Relaxed structures: Ni3Fe

A uniaxial stress strained Ni3Fe along [001]. Positive strain is tensile. The atoms and the rest of the lattice relaxed, so that the only stress is the imposed one.

Ni3Fe (Pm-3m), -0.5% uniaxial strain along [001], spin-polarized, relaxed in LDA (VASP):
{"group": "P4/mmm", "cell": {"a": 3.456, "c": 3.432}, "sites": [["Fe", "1a", 0, 0, 0], ["Ni", "1c", 0.5, 0.5, 0], ["Ni", "2e", 0, 0.5, 0.5]]}

Ni3Fe (Pm-3m), +0.5% uniaxial strain along [001], spin-polarized, relaxed in LDA (VASP):
{"group": "P4/mmm", "cell": {"a": 3.443, "c": 3.466}, "sites": [["Fe", "1a", 0, 0, 0], ["Ni", "1c", 0.5, 0.5, 0], ["Ni", "2e", 0, 0.5, 0.5]]}

Ni3Fe (Pm-3m), +1% uniaxial strain along [001], spin-polarized, relaxed in LDA (VASP):
{"group": "P4/mmm", "cell": {"a": 3.437, "c": 3.484}, "sites": [["Fe", "1a", 0, 0, 0], ["Ni", "1c", 0.5, 0.5, 0], ["Ni", "2e", 0, 0.5, 0.5]]}

Ni3Fe (Pm-3m), +1% uniaxial strain along [001], other dimensions held, spin-polarized, relaxed in LDA (VASP):
{"group": "P4/mmm", "cell": {"a": 3.449, "c": 3.484}, "sites": [["Fe", "1a", 0, 0, 0], ["Ni", "1c", 0.5, 0.5, 0], ["Ni", "2e", 0, 0.5, 0.5]]}
